MgCd3Pt6Si2 (R3m)

MgCd3Pt6Si2 was derived from Mg2Ni3Si (R-3m) by replacing Ni by Pt, then replacing 75% of the Mg by Cd in an ordered pattern.

Structure relaxed by r2SCAN in the program VASP. Relaxed separately: the machine-learned potential SevenNet-0.

Computing times, on virtual CPUs of a shared Intel Xeon server
Method | k-points | One run
r2SCAN (VASP) | 7×7×7 | 2.9 min on 6 CPUs
SevenNet-0 | n/a | under 1 s on 1 CPU
One run is the wall time to compute the 12-atom cell from scratch, at fixed geometry with those k-points, plus any analysis of its bands, orbitals and charges, which differs between methods.

The density of states is a broadened average over interpolated bands, and can be 20% or more from the value at the Fermi level itself. The k-mesh alone can make changes of about 3% in the density of states, so its trend here is hardly resolved. A review of the runs doubts the density of states, as the average over energy may be far from the value at the Fermi level itself, and can even change the other way.

The crystal is trigonal (R3m). Its primitive cell in POSCAR format:
MgCd3Pt6Si2
1.0
0 -2.7519 -4.7665
0 2.7519 -4.7665
7.5584 -2.7519 1.5888
Cd Mg Si Pt
3 1 2 6
Direct
0.8113 0.3773 0.566
0.3106 0.3789 0.0683
0.6885 0.623 0.9345
0.1864 0.6271 0.4407
0.0003 0.9994 0.9991
0.5005 0.9989 0.4984
0.249 0.0008 0.2507
0.7518 0.9976 0.747
0.7502 0.4997 0.2507
0.2506 0.4988 0.747
0.7502 0.0008 0.2507
0.2506 0.9976 0.747

Formation energy (eV/atom): r2SCAN gives −0.608, SevenNet-0 gives −0.596
Volume per atom (Å³): r2SCAN gives 16.52, SevenNet-0 gives 16.82
Bulk modulus (GPa): SevenNet-0 gives 154
Density of states within 0.4 eV of E_F (states/eV per atom): r2SCAN gives 0.25

It has no band gap in r2SCAN, and the states at the Fermi level are mainly Pt d.

At 0 K, SevenNet-0 finds it unstable, with imaginary vibration at the zone centre (down to 27i cm⁻¹). Its r2SCAN energy of mixing from Mg2Pt3Si and Cd2Pt3Si in the R-3m structure is −3 meV/atom.